Tetragonal BaPb2PdO4 from first principles

This crystal was derived from Ba3PtO4 (I4/mmm) by replacing Pt by Pd, then replacing 66.7% of the Ba by Pb in an ordered pattern.

The geometry is from r2SCAN (VASP, 520 eV cutoff) under symmetry constraints. Values from PBEsol (GPAW) follow a separate relaxation.

Computing times, on virtual CPUs of a shared Intel Xeon server
Method | k-points | One run
r2SCAN (VASP) | 8×8×8 | not given
PBEsol (GPAW) | 8×8×8 | 3 min on 4 CPUs
HSE06 (VASP) | 8×8×8 | not given
One run is the wall time to compute the 8-atom cell from scratch, at fixed geometry with those k-points, plus any analysis of its bands, orbitals and charges, which differs between methods. HSE06 (VASP) takes its exact exchange from every second k-point along each axis.

A machine-learned potential finds that this structure, once disturbed, distorts and gains at least 170 meV per atom. Optical values are for the mean permittivity over polarisations, from direct transitions, broadened by 0.1 eV or more, and lack excitons, local fields and phonons. They have a k-mesh of their own (12×12×12), which can leave them a few per cent off. In tests on transparent crystals, the index at 589 nm was typically 11% too high in PBEsol and 6% too high in r2SCAN. In tests on known crystals, the index and extinction at 193 nm were typically 0.1 off, and at times 0.6.

{"space_group": "I4/mmm (No. 139)", "abc_angstrom": [6.349, 6.349, 6.668], "angles": [90, 90, 90], "sites": [["O", "8h", 0.2765, 0.2765, 0], ["Ba", "2a", 0, 0, 0], ["Pb", "4d", 0, 0.5, 0.25], ["Pd", "2b", 0, 0, 0.5]]}

Property | r2SCAN | PBEsol
Formation energy (eV/atom) | −1.302 | −1.145
Volume per atom (Å³) | 16.80 | 16.47
Reflectance at 589 nm (%) | 29.7 | 34.0
Refractive index at 589 nm | 3.35 | 3.59
Extinction coefficient at 193 nm | 1.91 | 1.78

It has no band gap in r2SCAN.